Hexagonal Pd2TiNiGe2 from first principles

Pd2TiNiGe2 was built from Pd2PtNiGe2 (P-6m2; itself made from Ni2Ge by substitution) by replacing Pt by Ti.

We optimised the atoms and lattice with plane-wave PBEsol in GPAW, keeping the symmetry. For comparison we relaxed it with the machine-learned potential PET-OMat-S.

Computing times, on virtual CPUs of a shared server
Method | k-points | One run
PBEsol (GPAW) | 10×10×7 | 2.3 min on 2 CPUs
PET-OMat-S | n/a | under 1 s on 1 CPU
One run is the wall time to compute the 6-atom cell from scratch, at fixed geometry with those k-points, plus any analysis of its bands, orbitals and charges, which differs between methods.

A machine-learned potential finds that this structure, once disturbed, distorts and gains at least 66 meV per atom. The density of states is a broadened average over interpolated bands, and can be 20% or more from the value at the Fermi level itself. The properties listed below are for a state with no moment on Ni.

The crystal is hexagonal (P-6m2). Its primitive cell in POSCAR format:
Pd2TiNiGe2
1.0
4.2987 0 0
-2.1493 3.7228 0
0 0 5.3208
Ni Ge Pd Ti
1 2 2 1
Direct
0.6667 0.3333 0
0.6667 0.3333 0.5
0.3333 0.6667 0
0 0 0.7502
0 0 0.2498
0.3333 0.6667 0.5

Method | Formation energy (eV/atom) | Volume per atom (Å³) | Density of states at E_F (states/eV per atom)
PBEsol | −0.384 | 14.19 | 0.71
PET-OMat-S | −0.353 | 14.78 | n/a

It has no band gap in PBEsol, and the states at the Fermi level are mainly Ti d and Pd d.

At 0 K, PET-OMat-S finds it unstable against strain.